Pb8Te3SeH8 (C2/m)

This crystal was built from Sr2TeH2 (I4/mmm) by replacing 25% of the Te by Se in an ordered pattern, then replacing Sr by Pb.

We optimised the atoms and lattice with plane-wave PBEsol in VASP, keeping the symmetry. For comparison we relaxed it with the machine-learned potential PET-OMat-S.

Computing times, on virtual CPUs of a shared Intel Xeon server
Method | k-points | One run
PBEsol (VASP) | 5×4×4 | not given
r2SCAN (GPAW) | 5×4×4 | 23 min on 8 CPUs
HSE06 (VASP) | 3×2×2 | not given
PET-OMat-S | n/a | under 1 s on 1 CPU
One run is the wall time to compute the 20-atom cell from scratch, at fixed geometry with those k-points, plus any analysis of its bands, orbitals and charges, which differs between methods.

A machine-learned potential finds that this structure, once disturbed, distorts and gains at least 22 meV per atom. The density of states is a broadened average over interpolated bands, and can be 20% or more from the value at the Fermi level itself.

The crystal is monoclinic (C2/m). Its primitive cell in POSCAR format:
Pb8Te3SeH8
1.0
-2.0106 -2.0106 -5.974
0.0198 8.0507 -0.0044
8.0507 0.0198 -0.0044
H Pb Se Te
8 8 1 3
Direct
0.5 0.1229 0.8771
0.5029 0.1233 0.3739
0.4971 0.6261 0.8767
0.5 0.6266 0.3734
0.5029 0.3739 0.1233
0.5 0.3734 0.6266
0.5 0.8771 0.1229
0.4971 0.8767 0.6261
0.2901 0.3181 0.8282
0.3029 0.323 0.323
0.2794 0.8249 0.8249
0.2901 0.8282 0.3181
0.7206 0.1751 0.1751
0.7099 0.1718 0.6819
0.7099 0.6819 0.1718
0.6971 0.677 0.677
0 0 0
0 0 0.5
0 0.5 0
0 0.5 0.5

At 0 K, PET-OMat-S finds it unstable, with imaginary vibration at the zone centre (down to 72i cm⁻¹). In PBEsol it is unstable against its elements.

Property | Method and value
Formation energy (eV/atom) | PBEsol gives 0.085, PET-OMat-S gives 0.083
Volume per atom (Å³) | PBEsol gives 19.37, PET-OMat-S gives 21.05
Density of states within 0.4 eV of E_F (states/eV per atom) | PBEsol gives 0.17

It has no band gap in PBEsol.